Relaxed structures: Ga5Al3AsSb7

In Ga5Al3AsSb7, every As atom was replaced by N or P. Each began in the structure of Ga5Al3AsSb7, and the atoms and the lattice relaxed within its symmetry.

Ga5Al3AsSb7 (Pmm2), relaxed in PBEsol (Quantum ESPRESSO):
{"group": "Pmm2", "cell": {"a": 4.291, "b": 8.589, "c": 12.114}, "sites": [["Al", "1c", 0.5, 0, 0.7634], ["Al", "1d", 0.5, 0.5, 0.2462], ["Al", "1d", 0.5, 0.5, 0.7498], ["As", "1a", 0, 0, 0.8745], ["Ga", "1c", 0.5, 0, 0.2495], ["Ga", "2g", 0, 0.2375, 0.9938], ["Ga", "2g", 0, 0.2476, 0.5019], ["Sb", "1a", 0, 0, 0.3746], ["Sb", "1b", 0, 0.5, 0.376], ["Sb", "1b", 0, 0.5, 0.8763], ["Sb", "2h", 0.5, 0.2452, 0.6287], ["Sb", "2h", 0.5, 0.2454, 0.1205]]}

Ga5Al3AsSb7 (Pmm2), relaxed in LDA (SIESTA):
{"group": "Pmm2", "cell": {"a": 4.276, "b": 8.559, "c": 12.073}, "sites": [["Al", "1c", 0.5, 0, 0.7633], ["Al", "1d", 0.5, 0.5, 0.2464], ["Al", "1d", 0.5, 0.5, 0.7498], ["As", "1a", 0, 0, 0.8743], ["Ga", "1c", 0.5, 0, 0.2494], ["Ga", "2g", 0, 0.2377, 0.9938], ["Ga", "2g", 0, 0.2477, 0.5019], ["Sb", "1a", 0, 0, 0.3746], ["Sb", "1b", 0, 0.5, 0.3761], ["Sb", "1b", 0, 0.5, 0.8764], ["Sb", "2h", 0.5, 0.2452, 0.6286], ["Sb", "2h", 0.5, 0.2455, 0.1205]]}

Ga5Al3NSb7 (Pmm2), unstable to distortion according to a learned potential, relaxed in PBEsol (Quantum ESPRESSO):
{"group": "Pmm2", "cell": {"a": 4.18, "b": 8.465, "c": 11.66}, "sites": [["Al", "1c", 0.5, 0, 0.8042], ["Al", "1d", 0.5, 0.5, 0.231], ["Al", "1d", 0.5, 0.5, 0.7511], ["Ga", "1c", 0.5, 0, 0.2474], ["Ga", "2g", 0, 0.1961, 0.9702], ["Ga", "2g", 0, 0.2446, 0.5097], ["N", "1a", 0, 0, 0.8724], ["Sb", "1a", 0, 0, 0.3766], ["Sb", "1b", 0, 0.5, 0.3747], ["Sb", "1b", 0, 0.5, 0.8835], ["Sb", "2h", 0.5, 0.2321, 0.6444], ["Sb", "2h", 0.5, 0.2342, 0.1052]]}

Ga5Al3NSb7 (Pmm2), unstable to distortion according to a learned potential, relaxed in LDA (SIESTA):
{"group": "Pmm2", "cell": {"a": 4.167, "b": 8.435, "c": 11.63}, "sites": [["Al", "1c", 0.5, 0, 0.803], ["Al", "1d", 0.5, 0.5, 0.2314], ["Al", "1d", 0.5, 0.5, 0.7509], ["Ga", "1c", 0.5, 0, 0.2477], ["Ga", "2g", 0, 0.1969, 0.9707], ["Ga", "2g", 0, 0.2448, 0.5097], ["N", "1a", 0, 0, 0.8722], ["Sb", "1a", 0, 0, 0.3768], ["Sb", "1b", 0, 0.5, 0.3749], ["Sb", "1b", 0, 0.5, 0.8831], ["Sb", "2h", 0.5, 0.2324, 0.6441], ["Sb", "2h", 0.5, 0.2341, 0.1055]]}

Ga5Al3PSb7 (Pmm2), relaxed in PBEsol (Quantum ESPRESSO):
{"group": "Pmm2", "cell": {"a": 4.27, "b": 8.552, "c": 12.053}, "sites": [["Al", "1c", 0.5, 0, 0.77], ["Al", "1d", 0.5, 0.5, 0.244], ["Al", "1d", 0.5, 0.5, 0.7499], ["Ga", "1c", 0.5, 0, 0.2493], ["Ga", "2g", 0, 0.2308, 0.9902], ["Ga", "2g", 0, 0.2468, 0.5032], ["P", "1a", 0, 0, 0.8743], ["Sb", "1a", 0, 0, 0.3747], ["Sb", "1b", 0, 0.5, 0.3759], ["Sb", "1b", 0, 0.5, 0.8768], ["Sb", "2h", 0.5, 0.2429, 0.6311], ["Sb", "2h", 0.5, 0.2435, 0.1181]]}

Ga5Al3PSb7 (Pmm2), relaxed in LDA (SIESTA):
{"group": "Pmm2", "cell": {"a": 4.255, "b": 8.522, "c": 12.011}, "sites": [["Al", "1c", 0.5, 0, 0.7698], ["Al", "1d", 0.5, 0.5, 0.2442], ["Al", "1d", 0.5, 0.5, 0.7498], ["Ga", "1c", 0.5, 0, 0.2491], ["Ga", "2g", 0, 0.2312, 0.9903], ["Ga", "2g", 0, 0.2468, 0.5032], ["P", "1a", 0, 0, 0.8742], ["Sb", "1a", 0, 0, 0.3746], ["Sb", "1b", 0, 0.5, 0.3761], ["Sb", "1b", 0, 0.5, 0.8768], ["Sb", "2h", 0.5, 0.243, 0.631], ["Sb", "2h", 0.5, 0.2436, 0.1181]]}
